Relaxed structures: SnSi3O8

Biaxial strain was applied to SnSi3O8 in the (001) plane. Positive strain is tensile. Indices refer to the conventional cell of the ordered crystal (C2). The atoms and the rest of the lattice relaxed, so that the only stress is the imposed one.

SnSi3O8 (C2), +1.5% biaxial strain in the (001) plane, relaxed in r2SCAN (VASP):
{"group": "C2", "cell": {"a": 7.256, "b": 7.202, "c": 7.149, "beta": 90.36}, "sites": [["O", "4c", 0.0462, 0.8321, 0.7712], ["O", "4c", 0.0816, 0.1825, 0.6667], ["O", "4c", 0.1598, 0.4423, 0.4193], ["O", "4c", 0.2095, 0.5399, 0.0623], ["Si", "2b", 0, 0.3099, 0.5], ["Si", "4c", 0.1912, 0, 0.737], ["Sn", "2a", 0, 0.6966, 0]]}

SnSi3O8 (C2), +3% biaxial strain in the (001) plane, relaxed in r2SCAN (VASP):
{"group": "C2", "cell": {"a": 7.363, "b": 7.309, "c": 7.149, "beta": 90.45}, "sites": [["O", "4c", 0.0514, 0.8377, 0.7747], ["O", "4c", 0.0928, 0.178, 0.6593], ["O", "4c", 0.1515, 0.435, 0.4094], ["O", "4c", 0.2072, 0.5471, 0.0609], ["Si", "2b", 0, 0.3039, 0.5], ["Si", "4c", 0.1974, 0.9998, 0.7387], ["Sn", "2a", 0, 0.7009, 0]]}

SnSi3O8 (C2), +4.5% biaxial strain in the (001) plane, relaxed in PBEsol (VASP) (doubtful):
{"group": "C2", "cell": {"a": 7.544, "b": 7.504, "c": 7.206, "beta": 90.3}, "sites": [["O", "4c", 0.0638, 0.8584, 0.7811], ["O", "4c", 0.1073, 0.405, 0.3576], ["O", "4c", 0.1444, 0.1555, 0.6079], ["O", "4c", 0.2084, 0.5816, 0.0617], ["Si", "2b", 0, 0.2777, 0.5], ["Si", "4c", 0.2234, 0.9993, 0.7402], ["Sn", "2a", 0, 0.7228, 0]]}

SnSi3O8 (C2), +4.5% biaxial strain in the (001) plane, relaxed in r2SCAN (VASP):
{"group": "C2", "cell": {"a": 7.47, "b": 7.415, "c": 7.187, "beta": 90.22}, "sites": [["O", "4c", 0.0627, 0.8568, 0.7791], ["O", "4c", 0.1049, 0.4057, 0.3546], ["O", "4c", 0.1463, 0.156, 0.6057], ["O", "4c", 0.2117, 0.5818, 0.0615], ["Si", "2b", 0, 0.2788, 0.5], ["Si", "4c", 0.2225, 0.9994, 0.7398], ["Sn", "2a", 0, 0.7216, 0]]}

SnSi3O8 (C2), +4.5% biaxial strain in the (001) plane, other dimensions held, relaxed in PBEsol (VASP) (doubtful):
{"group": "C2", "cell": {"a": 7.544, "b": 7.504, "c": 7.238, "beta": 90.42}, "sites": [["O", "4c", 0.0645, 0.8583, 0.7819], ["O", "4c", 0.1079, 0.4049, 0.3588], ["O", "4c", 0.1437, 0.1554, 0.6086], ["O", "4c", 0.2072, 0.5814, 0.0631], ["Si", "2b", 0, 0.2777, 0.5], ["Si", "4c", 0.2237, 0.9993, 0.7399], ["Sn", "2a", 0, 0.7239, 0]]}

SnSi3O8 (C2), +4.5% biaxial strain in the (001) plane, other dimensions held, relaxed in r2SCAN (VASP):
{"group": "C2", "cell": {"a": 7.47, "b": 7.415, "c": 7.147, "beta": 90.25}, "sites": [["O", "4c", 0.062, 0.8569, 0.7781], ["O", "4c", 0.1042, 0.406, 0.3534], ["O", "4c", 0.147, 0.1563, 0.6051], ["O", "4c", 0.2128, 0.5817, 0.0597], ["Si", "2b", 0, 0.279, 0.5], ["Si", "4c", 0.2222, 0.9993, 0.7401], ["Sn", "2a", 0, 0.7209, 0]]}
